Relaxed structures: NbP

Films of NbP with (110) faces were cut to different thicknesses. Each has the bulk's composition, and bare surfaces. The in-plane lattice was held at the bulk's, and all atoms relaxed.

The (110) surface of NbP (I41md), 10.6 Å film, relaxed in PBE:
18
Lattice="6.1968 -0.0002 0 -1.8047 4.3717 0 0 0 22.4588" pbc="T T F"
P 4.027 0.355 6.448
Nb 2.243 2.192 6.695
P -0.081 2.525 7.552
Nb 4.361 4.362 7.764
Nb 1.283 4.364 8.845
P 3.063 2.573 8.906
Nb -0.887 2.183 10.015
P 0.88 0.348 10.065
P 3.978 0.363 11.229
Nb 2.18 2.179 11.229
Nb 0.009 0.013 12.444
P -0.033 2.56 12.394
P 3.083 2.523 13.553
Nb 1.281 4.37 13.614
Nb 5.265 2.171 14.695
P 0.822 0.339 14.907
Nb 2.234 2.215 15.763
P 4.007 0.404 16.011

The (110) surface of NbP (I41md), 14.2 Å film, relaxed in PBE:
24
Lattice="6.1968 -0.0002 0 -1.8047 4.3717 0 0 0 26.0059" pbc="T T F"
P 4.031 0.354 6.441
Nb 2.258 2.198 6.695
P -0.073 2.521 7.555
Nb 4.365 4.359 7.767
Nb 3.088 0.001 8.838
P 3.057 2.578 8.915
Nb -0.888 2.189 10.016
P 0.885 0.358 10.06
P 3.972 0.361 11.226
Nb 2.181 2.184 11.244
Nb 6.183 0.001 12.42
P -0.046 2.549 12.398
Nb 3.085 0.001 13.586
P 3.052 2.549 13.608
P 0.874 0.361 14.78
Nb 5.28 2.184 14.762
P 3.984 0.358 15.946
Nb 2.211 2.189 15.99
P -0.041 2.578 17.091
Nb 6.187 0.001 17.168
Nb 1.267 4.359 18.239
P 3.025 2.521 18.451
Nb -0.84 2.198 19.311
P 0.933 0.354 19.564
